Relaxed structures: Sb2Se3

In Sb2Se3, one Se atom in 24 (3-fold site) was replaced by As or I. All runs used one cell of 40 atoms, in which the atoms and the lattice relaxed.

As substituting for Se (3-fold site) in Sb2Se3 (Pnma), 1 in 24, relaxed in rVV10:
40
Lattice="0 -8.1516 0 12.2383 0 0.0665 0.0643 4.0758 11.54" pbc="T T T"
Sb 1.83 -5.137 0.609
Se 7.695 -5.089 0.589
Sb 1.83 -0.976 0.609
Se 7.695 -1.024 0.589
Se 11.575 -5.085 1.63
Se 11.575 -1.028 1.63
Sb 6.47 -7.133 1.999
Sb 6.452 -3.057 1.961
As 2.719 -7.133 2.32
Se 2.62 -3.057 2.327
Se 8.752 -3.057 3.504
Se 8.77 1.019 3.515
Sb 0.368 1.019 3.761
Sb 0.277 -3.057 3.922
Se 5.503 -5.101 4.248
Se 5.503 -1.013 4.248
Se 1.622 -5.101 5.162
Se 1.622 -1.012 5.162
Sb 7.955 -5.087 5.318
Sb 7.955 -1.027 5.318
Sb 4.365 -3.057 6.277
Sb 4.375 1.019 6.278
Se 10.654 -3.057 6.404
Se 10.624 1.019 6.463
Se 6.812 -3.057 7.335
Se 6.812 1.019 7.355
Sb 11.953 -5.121 7.801
Sb 11.953 -0.993 7.801
Se 3.539 -5.093 8.071
Se 3.539 -1.021 8.071
Se 9.655 -1.038 9.316
Se 9.655 3.076 9.316
Sb 5.828 -1.016 9.63
Sb 5.828 3.054 9.63
Se 0.681 1.019 9.82
Se 0.713 -3.057 9.937
Se 4.579 -3.057 11.012
Se 4.584 1.019 10.99
Sb 10.554 -3.057 11.121
Sb 10.558 1.019 11.077

I substituting for Se (3-fold site) in Sb2Se3 (Pnma), 1 in 24, relaxed in rVV10:
40
Lattice="0 -8.284 0 12.1534 0 -0.0093 -0.009 4.142 11.7048" pbc="T T T"
Sb 1.716 -5.06 0.339
Sb 1.716 -1.153 0.339
Se 7.662 -5.159 0.59
Se 7.662 -1.054 0.59
Se 11.492 -5.205 1.498
Se 11.492 -1.008 1.498
Sb 6.489 -7.248 1.92
Sb 6.436 -3.106 1.954
Se 2.527 -3.106 2.229
I 2.789 -7.248 2.418
Se 8.673 -3.106 3.562
Se 8.687 1.035 3.567
Sb 0.288 -3.106 3.839
Se 5.423 -5.173 4.271
Se 5.423 -1.04 4.271
Sb 0.103 1.035 4.25
Se 1.487 -5.138 5.26
Se 1.487 -1.075 5.26
Sb 7.836 -5.176 5.362
Sb 7.836 -1.037 5.362
Sb 4.333 -3.106 6.298
Sb 4.327 1.035 6.295
Se 10.547 -3.106 6.514
Se 10.588 1.035 6.517
Se 6.756 -3.106 7.378
Se 6.758 1.035 7.355
Sb 11.81 -5.095 7.849
Sb 11.81 -1.118 7.849
Se 3.507 -5.183 8.092
Se 3.507 -1.03 8.092
Se 9.583 -0.996 9.445
Se 9.583 3.067 9.445
Sb 5.741 -1.036 9.705
Sb 5.741 3.107 9.705
Se 0.655 -3.106 10.114
Se 0.664 1.035 10.224
Se 4.552 -3.106 11.02
Se 4.518 1.035 11.068
Sb 10.379 -3.106 11.246
Sb 10.307 1.035 11.319
